Relaxed structures: CdHg2Te3

In CdHg2Te3, every Te atom was replaced by S or Se. Each began in the structure of CdHg2Te3, and the atoms and the lattice relaxed within its symmetry.

CdHg2Te3 (P3m1), relaxed in PBEsol (VASP):
{"group": "P3m1", "cell": {"a": 4.606, "c": 11.264}, "sites": [["Cd", "1b", "1/3", "2/3", 0.6663], ["Hg", "1a", 0, 0, 0.9998], ["Hg", "1c", "2/3", "1/3", 0.3333], ["Te", "1a", 0, 0, 0.2499], ["Te", "1b", "1/3", "2/3", 0.9164], ["Te", "1c", "2/3", "1/3", 0.5843]]}

CdHg2Te3 (P3m1), relaxed in WC (SIESTA):
{"group": "P3m1", "cell": {"a": 4.644, "c": 11.35}, "sites": [["Cd", "1b", "1/3", "2/3", 0.6665], ["Hg", "1a", 0, 0, 0.9984], ["Hg", "1c", "2/3", "1/3", 0.3343], ["Te", "1a", 0, 0, 0.2496], ["Te", "1b", "1/3", "2/3", 0.916], ["Te", "1c", "2/3", "1/3", 0.5851]]}

CdHg2S3 (P3m1), relaxed in PBEsol (VASP):
{"group": "P3m1", "cell": {"a": 4.154, "c": 10.153}, "sites": [["Cd", "1b", "1/3", "2/3", 0.6657], ["Hg", "1a", 0, 0, 0.999], ["Hg", "1c", "2/3", "1/3", 0.3345], ["S", "1a", 0, 0, 0.2499], ["S", "1b", "1/3", "2/3", 0.9151], ["S", "1c", "2/3", "1/3", 0.5858]]}

CdHg2Se3 (P3m1), relaxed in PBEsol (VASP):
{"group": "P3m1", "cell": {"a": 4.336, "c": 10.6}, "sites": [["Cd", "1b", "1/3", "2/3", 0.6658], ["Hg", "1a", 0, 0, 0.9992], ["Hg", "1c", "2/3", "1/3", 0.3343], ["Se", "1a", 0, 0, 0.2499], ["Se", "1b", "1/3", "2/3", 0.9153], ["Se", "1c", "2/3", "1/3", 0.5856]]}

CdHg2Se3 (P3m1), relaxed in WC (SIESTA):
{"group": "P3m1", "cell": {"a": 4.371, "c": 10.685}, "sites": [["Cd", "1b", "1/3", "2/3", 0.6659], ["Hg", "1a", 0, 0, 0.9984], ["Hg", "1c", "2/3", "1/3", 0.335], ["Se", "1a", 0, 0, 0.2496], ["Se", "1b", "1/3", "2/3", 0.9149], ["Se", "1c", "2/3", "1/3", 0.5862]]}
